Relaxed structures: Cd3HgZn2Te6

One point defect at a time was put into Cd3HgZn2Te6: Zn vacancy (site 2 of 2); Te vacancy (next to 2 Cd, 1 Hg and 1 Zn). The perfect cell has 24 atoms. Its lattice was held, and the atoms relaxed.

A neutral Zn vacancy (site 2 of 2) in Cd3HgZn2Te6 (Pm), 24-atom cell, relaxed in r2SCAN (our DFT code):
23
Lattice="0 -9.0445 0 -7.8547 -4.5223 0.0061 0.0086 4.5223 -11.1164" pbc="T T T"
Te -7.811 -9.043 -8.526
Te -7.811 -4.524 -8.526
Te -3.944 -6.783 -8.269
Te -3.922 -2.261 -8.307
Cd -1.25 -2.261 -7.399
Cd -1.245 2.261 -7.419
Cd -5.272 -9.069 -7.234
Cd -5.272 -4.498 -7.234
Te -1.195 -6.783 -4.592
Te -0.978 -2.261 -4.595
Te -5.41 -9.015 -4.433
Te -5.41 -4.552 -4.433
Hg -2.678 -4.372 -3.81
Hg -2.678 -0.15 -3.81
Zn -6.504 -2.261 -3.66
Te -6.666 -6.783 -1.056
Te -6.658 -11.306 -0.961
Te -2.508 -9.038 -0.916
Te -2.508 -4.528 -0.916
Zn -7.803 -8.984 -0.095
Zn -7.803 -4.583 -0.095
Cd -3.961 -11.306 -0.003
Cd -4.036 -6.783 -0.047

A neutral Zn vacancy (site 2 of 2) in Cd3HgZn2Te6 (Pm), 24-atom cell, relaxed in PBEsol (VASP):
23
Lattice="0 -8.972 0 -7.78 -4.486 0.005 0.0071 4.486 -11.0143" pbc="T T T"
Te -7.736 -8.97 -8.452
Te -7.736 -4.488 -8.452
Te -3.913 -6.729 -8.195
Te -3.886 -2.243 -8.222
Cd -1.234 2.243 -7.355
Cd -1.232 -2.243 -7.313
Cd -5.224 -8.995 -7.153
Cd -5.224 -4.463 -7.153
Te -1.19 -6.729 -4.551
Te -0.93 -2.243 -4.53
Te -5.378 -8.904 -4.374
Te -5.378 -4.554 -4.374
Hg -2.649 -4.339 -3.775
Hg -2.649 -0.147 -3.775
Zn -6.433 -2.243 -3.647
Te -6.601 -6.729 -1.115
Te -6.599 -11.215 -0.962
Te -2.489 -8.962 -0.909
Te -2.489 -4.496 -0.909
Zn -7.721 -8.904 -0.103
Zn -7.721 -4.554 -0.103
Cd -3.928 -11.215 -0.006
Cd -4.013 -6.729 -0.04

A neutral Te vacancy (next to 2 Cd, 1 Hg and 1 Zn) in Cd3HgZn2Te6 (Pm), 24-atom cell, relaxed in r2SCAN (our DFT code):
23
Lattice="0 -9.0445 0 -7.8547 -4.5223 0.0061 0.0086 4.5223 -11.1164" pbc="T T T"
Zn -7.263 0 -11.035
Te -7.771 -4.522 -8.593
Te -7.795 -9.045 -8.496
Te -3.871 -6.76 -8.409
Te -3.871 -2.284 -8.409
Cd -1.209 -2.2 -7.407
Cd -1.209 2.2 -7.407
Cd -5.18 -9.045 -7.291
Cd -5.243 -4.522 -7.328
Te -1.335 -7.086 -4.607
Te -1.335 -1.959 -4.607
Te -5.31 -9.045 -4.474
Te -5.28 -4.522 -4.533
Hg -2.23 -4.522 -4.259
Zn -6.654 -6.802 -3.963
Zn -6.654 -2.242 -3.963
Hg -3.257 -9.045 -1.793
Te -6.699 -11.294 -1.12
Te -6.699 -6.795 -1.12
Te -2.478 -4.522 -1.144
Cd -4.062 -6.592 -0.078
Zn -0.038 -4.522 -0.094
Cd -4.062 -2.453 -0.078

A neutral Te vacancy (next to 2 Cd, 1 Hg and 1 Zn) in Cd3HgZn2Te6 (Pm), 24-atom cell, relaxed in PBEsol (VASP):
23
Lattice="0 -8.972 0 -7.78 -4.486 0.005 0.0071 4.486 -11.0143" pbc="T T T"
Zn -7.162 0 -10.913
Te -7.697 -4.486 -8.493
Te -7.707 -8.972 -8.381
Te -3.818 -6.693 -8.355
Te -3.818 -2.279 -8.355
Cd -5.179 -4.486 -7.267
Cd -1.201 -2.184 -7.311
Cd -5.094 0 -7.263
Cd -1.201 2.184 -7.311
Te -1.359 -7.04 -4.53
Te -5.246 -4.486 -4.485
Te -1.359 -1.932 -4.53
Te -5.265 -8.972 -4.444
Hg -2.297 -4.486 -4.119
Zn -6.613 -6.744 -3.901
Zn -6.613 -2.228 -3.901
Hg -3.3 -8.972 -1.96
Te -6.619 -11.193 -1.112
Te -6.619 -6.751 -1.112
Te -2.449 -4.486 -1.119
Cd -3.969 -6.633 -0.13
Zn -0.018 -4.486 -0.086
Cd -3.969 -2.339 -0.13
